Relaxed structures: ScPb2SbO6

The Sc and Sb atoms of ScPb2SbO6 were arranged in different patterns on the sites that they share. All patterns used one cell of 20 atoms with 4 of these sites, and the atoms and the lattice relaxed.

ScPb2SbO6 (I4/mmm), relaxed in r2SCAN:
{"group": "I4/mmm", "cell": {"a": 5.732, "c": 8.106}, "sites": [["O", "4e", 0, 0, 0.2565], ["O", "8h", 0.2435, 0.2435, 0.5], ["Pb", "4d", 0, 0.5, 0.25], ["Sb", "2b", 0, 0, 0.5], ["Sc", "2a", 0, 0, 0]]}

ScPb2SbO6 (I4/mmm), relaxed in PBE:
{"group": "I4/mmm", "cell": {"a": 5.788, "c": 8.185}, "sites": [["O", "4e", 0, 0, 0.2558], ["O", "8h", 0.2442, 0.2442, 0.5], ["Pb", "4d", 0, 0.5, 0.25], ["Sb", "2b", 0, 0, 0.5], ["Sc", "2a", 0, 0, 0]]}

ScPb2SbO6 (P4/mmm), P4/mmm order with 67% unlike pairs, relaxed in r2SCAN:
{"group": "P4/mmm", "cell": {"a": 5.732, "c": 4.072}, "sites": [["O", "1b", 0, 0, 0.5], ["O", "1d", 0.5, 0.5, 0.5], ["O", "4j", 0.24, 0.24, 0], ["Pb", "2e", 0, 0.5, 0.5], ["Sb", "1a", 0, 0, 0], ["Sc", "1c", 0.5, 0.5, 0]]}

ScPb2SbO6 (P4/mmm), P4/mmm order with 67% unlike pairs, relaxed in PBE:
{"group": "P4/mmm", "cell": {"a": 5.786, "c": 4.118}, "sites": [["O", "1b", 0, 0, 0.5], ["O", "1d", 0.5, 0.5, 0.5], ["O", "4j", 0.2408, 0.2408, 0], ["Pb", "2e", 0, 0.5, 0.5], ["Sb", "1a", 0, 0, 0], ["Sc", "1c", 0.5, 0.5, 0]]}

ScPb2SbO6 (P4/mmm), P4/mmm order with 33% unlike pairs, relaxed in r2SCAN:
{"group": "P4/mmm", "cell": {"a": 4.059, "c": 8.102}, "sites": [["O", "2e", 0, 0.5, 0.5], ["O", "2f", 0, 0.5, 0], ["O", "2g", 0, 0, 0.2623], ["Pb", "2h", 0.5, 0.5, 0.2227], ["Sb", "1b", 0, 0, 0.5], ["Sc", "1a", 0, 0, 0]]}

ScPb2SbO6 (P4/mmm), P4/mmm order with 33% unlike pairs, relaxed in PBE:
{"group": "P4/mmm", "cell": {"a": 4.103, "c": 8.18}, "sites": [["O", "2e", 0, 0.5, 0.5], ["O", "2f", 0, 0.5, 0], ["O", "2g", 0, 0, 0.2616], ["Pb", "2h", 0.5, 0.5, 0.2226], ["Sb", "1b", 0, 0, 0.5], ["Sc", "1a", 0, 0, 0]]}
